Relaxed structures: GeSiCSn

The amount of N in GeSiCSn was varied, by putting it in place of one C atom in cells of 36 and 16 atoms. In each cell the atoms and the lattice relaxed.

N substituting for C in GeSiCSn (P3m1), 11.1% N, relaxed in PBE (VASP):
{"group": "R3m", "cell": {"a": 11.285, "c": 18.653}, "sites": [["C", "3a", 0, 0, 0.5607], ["C", "3a", 0, 0, 0.8944], ["C", "18c", 0.0011, 0.3339, 0.5606], ["Ge", "9b", 0.1105, 0.221, 0.077], ["Ge", "9b", 0.1108, 0.2217, 0.7419], ["Ge", "9b", 0.1109, 0.2217, 0.4087], ["N", "3a", 0, 0, 0.2268], ["Si", "3a", 0, 0, 0.128], ["Si", "3a", 0, 0, 0.4582], ["Si", "3a", 0, 0, 0.7918], ["Si", "18c", 0.0005, 0.3337, 0.458], ["Sn", "9b", 0.1066, 0.5533, 0.9321], ["Sn", "9b", 0.1107, 0.2214, 0.9336], ["Sn", "9b", 0.111, 0.2221, 0.5994]]}

N substituting for C in GeSiCSn (P3m1), 25% N, relaxed in PBE (VASP):
16
Lattice="-1.8921 -3.2695 6.1976 1.8854 3.2734 6.1976 -3.7748 6.5413 0.0041" pbc="T T T"
Sn 0.002 2.18 3.304
Sn -1.861 5.475 3.325
C -1.887 1.091 4.04
N -3.787 4.367 4.058
Si -3.78 4.363 5.892
Si -1.889 1.093 5.952
Si -0.002 4.36 5.952
Si -1.886 7.632 5.958
Ge -1.879 -1.096 6.834
Ge -3.777 2.199 6.84
Ge -1.904 5.443 6.84
Ge 0.001 2.18 6.864
Sn -0.036 2.202 9.529
Sn -1.898 5.419 9.522
C -1.892 1.091 10.237
C -3.782 4.365 10.243
